Relaxed structures: Rb3As

Films of Rb3As with (0001) faces were cut to different thicknesses. Each has the bulk's composition, and bare surfaces. The in-plane lattice was held at the bulk's, and all atoms relaxed.

Rb3As (P63/mmc), relaxed in PBE:
{"group": "P6_3/mmc", "cell": {"a": 6.174, "c": 10.886}, "sites": [["As", "2c", "1/3", "2/3", 0.25], ["Rb", "2b", 0, 0, 0.25], ["Rb", "4f", "1/3", "2/3", 0.5782]]}

The (0001) surface of Rb3As (P63/mmc), 5.4 Å film, relaxed in PBE:
4
Lattice="6.174 0 0 -3.087 5.3468 0 0 0 16.7404" pbc="T T F"
Rb 0 3.565 6.442
Rb 0 0 8.37
As 3.087 1.782 8.37
Rb 0 3.565 10.298

The (0001) surface of Rb3As (P63/mmc), 5.4 Å film, relaxed in r2SCAN:
4
Lattice="6.0829 0 0 -3.0415 5.268 0 0 0 16.7404" pbc="T T F"
Rb 0 3.512 6.502
Rb 0 0 8.37
As 3.041 1.756 8.37
Rb 0 3.512 10.238

The (0001) surface of Rb3As (P63/mmc), 10.9 Å film, relaxed in PBE:
8
Lattice="6.174 0 0 -3.087 5.3468 0 0 0 22.1835" pbc="T T F"
Rb 0 3.565 6.465
Rb 0 0 8.311
As 3.087 1.782 8.34
Rb 0 3.565 10.261
Rb 3.087 1.782 11.922
As 0 3.565 13.843
Rb 0 0 13.872
Rb 3.087 1.782 15.718

The (0001) surface of Rb3As (P63/mmc), 10.9 Å film, relaxed in r2SCAN:
8
Lattice="6.0829 0 0 -3.0415 5.268 0 0 0 22.1835" pbc="T T F"
Rb 0 3.512 6.574
Rb 0 0 8.329
As 3.041 1.756 8.386
Rb 0 3.512 10.253
Rb 3.041 1.756 11.931
As 0 3.512 13.797
Rb 0 0 13.854
Rb 3.041 1.756 15.609

The (0001) surface of Rb3As (P63/mmc), 16.3 Å film, relaxed in PBE:
12
Lattice="6.174 0 0 -3.087 5.3468 0 0 0 27.6266" pbc="T T F"
Rb 0 3.565 6.457
Rb 0 0 8.302
As 3.087 1.782 8.342
Rb 0 3.565 10.243
Rb 3.087 1.782 11.932
Rb 0 0 13.813
As 0 3.565 13.813
Rb 3.087 1.782 15.695
Rb 0 3.565 17.383
Rb 0 0 19.324
As 3.087 1.782 19.284
Rb 0 3.565 21.17

The (0001) surface of Rb3As (P63/mmc), 16.3 Å film, relaxed in r2SCAN:
12
Lattice="6.0829 0 0 -3.0415 5.268 0 0 0 27.6266" pbc="T T F"
Rb 0 3.512 6.603
Rb 0 0 8.363
As 3.041 1.756 8.429
Rb 0 3.512 10.271
Rb 3.041 1.756 11.987
Rb 0 0 13.813
As 0 3.512 13.813
Rb 3.041 1.756 15.64
Rb 0 3.512 17.356
As 3.041 1.756 19.197
Rb 0 0 19.264
Rb 0 3.512 21.024

The (0001) surface of Rb3As (P63/mmc), 21.8 Å film, relaxed in PBE:
16
Lattice="6.174 0 0 -3.087 5.3468 0 0 0 33.0697" pbc="T T F"
Rb 0 3.565 6.453
Rb 0 0 8.295
As 3.087 1.782 8.337
Rb 0 3.565 10.24
Rb 3.087 1.782 11.923
Rb 0 0 13.805
As 0 3.565 13.814
Rb 3.087 1.782 15.677
Rb 0 3.565 17.392
Rb 0 0 19.265
As 3.087 1.782 19.255
Rb 0 3.565 21.147
Rb 3.087 1.782 22.83
As 0 3.565 24.733
Rb 0 0 24.775
Rb 3.087 1.782 26.617

The (0001) surface of Rb3As (P63/mmc), 21.8 Å film, relaxed in r2SCAN:
16
Lattice="6.0829 0 0 -3.0415 5.268 0 0 0 33.0697" pbc="T T F"
Rb 0 3.512 6.645
Rb 0 0 8.4
As 3.041 1.756 8.468
Rb 0 3.512 10.313
Rb 3.041 1.756 12.02
Rb 0 0 13.85
As 0 3.512 13.857
Rb 3.041 1.756 15.659
Rb 0 3.512 17.411
Rb 0 0 19.22
As 3.041 1.756 19.213
Rb 0 3.512 21.05
Rb 3.041 1.756 22.757
As 0 3.512 24.602
Rb 0 0 24.67
Rb 3.041 1.756 26.425
